Relaxed structures: PbCuAsS4

The Cu and As atoms of PbCuAsS4 were arranged in different patterns on the sites that they share. All patterns used one cell of 21 atoms with 6 of these sites, and the atoms and the lattice relaxed.

PbCuAsS4 (I-4), I-4 order with 100% unlike pairs, relaxed in r2SCAN (VASP):
{"group": "I-4", "cell": {"a": 6.463, "c": 8.448}, "sites": [["As", "2c", 0, 0.5, 0.25], ["Cu", "2b", 0, 0, 0.5], ["Pb", "2a", 0, 0, 0], ["S", "8g", 0.1722, 0.7547, 0.3623]]}

PbCuAsS4 (I-4), I-4 order with 100% unlike pairs, relaxed in PBEsol (VASP):
{"group": "I-4", "cell": {"a": 6.428, "c": 8.098}, "sites": [["As", "2c", 0, 0.5, 0.25], ["Cu", "2b", 0, 0, 0.5], ["Pb", "2a", 0, 0, 0], ["S", "8g", 0.1781, 0.7635, 0.3565]]}

PbCuAsS4 (C2), unstable to distortion according to a learned potential, relaxed in PBEsol (VASP):
{"group": "C2", "cell": {"a": 9.04, "b": 22.465, "c": 6.351, "beta": 132.98}, "sites": [["As", "2a", 0, 0.8347, 0], ["As", "2b", 0, 0.278, 0.5], ["As", "2b", 0, 0.5803, 0.5], ["Cu", "2a", 0, 0.1745, 0], ["Cu", "2a", 0, 0.4854, 0], ["Cu", "2b", 0, 0.9114, 0.5], ["Pb", "2a", 0, 0.0013, 0], ["Pb", "2a", 0, 0.3409, 0], ["Pb", "2a", 0, 0.6684, 0], ["S", "4c", 0.1633, 0.2228, 0.4143], ["S", "4c", 0.1701, 0.541, 0.3987], ["S", "4c", 0.1767, 0.776, 0.9601], ["S", "4c", 0.1898, 0.8922, 0.3975], ["S", "4c", 0.2354, 0.4363, 0.0479], ["S", "4c", 0.2389, 0.1193, 0.0735]]}

PbCuAsS4 (I-4), I-4 order with 33% unlike pairs, unstable to distortion according to a learned potential, relaxed in r2SCAN (VASP):
{"group": "I-4", "cell": {"a": 6.611, "c": 22.6}, "sites": [["As", "2c", 0, 0.5, 0.25], ["As", "4e", 0, 0, 0.3314], ["Cu", "2a", 0, 0, 0], ["Cu", "4f", 0, 0.5, 0.5822], ["Pb", "2b", 0, 0, 0.5], ["Pb", "4e", 0, 0, 0.1434], ["S", "8g", 0.1737, 0.7705, 0.947], ["S", "8g", 0.177, 0.7918, 0.6119], ["S", "8g", 0.1845, 0.1984, 0.7249]]}

PbCuAsS4 (I-4), I-4 order with 33% unlike pairs, unstable to distortion according to a learned potential, relaxed in PBEsol (VASP):
{"group": "I-4", "cell": {"a": 6.5, "c": 22.034}, "sites": [["As", "2c", 0, 0.5, 0.25], ["As", "4e", 0, 0, 0.3316], ["Cu", "2a", 0, 0, 0], ["Cu", "4f", 0, 0.5, 0.5838], ["Pb", "2b", 0, 0, 0.5], ["Pb", "4e", 0, 0, 0.1503], ["S", "8g", 0.1802, 0.7729, 0.9445], ["S", "8g", 0.1812, 0.2088, 0.7277], ["S", "8g", 0.1854, 0.7872, 0.6096]]}
